Trigonal Mg4PdCu2 from first principles

This crystal was derived from Mg4PdAu2 (R-3m) by replacing Au by Cu.

We optimised the atoms and lattice with plane-wave r2SCAN in our DFT code, keeping the symmetry. For comparison we relaxed it with the hybrid HSE06 (our DFT code), the machine-learned potential PET-OMat-S and BEEF-vdW (VASP).

Computing times, on virtual CPUs of a shared AMD EPYC server
Method | k-points | One run
r2SCAN (our DFT code) | 9×9×9 | 57 s on 1 CPU
BEEF-vdW (VASP) | 9×9×9 | not given
r2SCAN+SOC (our DFT code) | 9×9×9 | 59 s on 2 CPUs
HSE06 (our DFT code) | 7×7×7 | 43 s on 6 CPUs
PET-OMat-S | n/a | under 1 s on 1 CPU
One run is the wall time to compute the 7-atom cell from scratch, at fixed geometry with those k-points, plus any analysis of its bands, orbitals and charges, which differs between methods.

HSE06 tends to make a metal's bands too wide and its moments too large, so a GGA is often nearer to measurement. BEEF-vdW is a GGA with nonlocal correlation for dispersion forces, fitted with surface chemistry in mind. The density of states is a broadened average over interpolated bands, and can be 20% or more from the value at the Fermi level itself.

{"space_group": "R-3m (No. 166, hexagonal axes)", "abc_angstrom": [4.423, 4.423, 21.34], "angles": [90, 90, 120], "sites": [["Mg", "6c", 0, 0, 0.1282], ["Mg", "6c", 0, 0, 0.3797], ["Pd", "3a", 0, 0, 0], ["Cu", "6c", 0, 0, 0.2559]]}

At 0 K, PET-OMat-S finds no imaginary vibration in a supercell of 28 atoms.

Formation energy (eV/atom): r2SCAN gives −0.220, HSE06 gives −0.283, PET-OMat-S gives −0.247, BEEF-vdW gives −0.245
Volume per atom (Å³): r2SCAN gives 17.22, HSE06 gives 17.64, PET-OMat-S gives 17.55, BEEF-vdW gives 18.08
Bulk modulus (GPa): PET-OMat-S gives 59
Density of states at E_F (states/eV per atom): r2SCAN gives 0.35, HSE06 gives 0.32, BEEF-vdW gives 0.38

It has no band gap in r2SCAN. It has none in HSE06 either.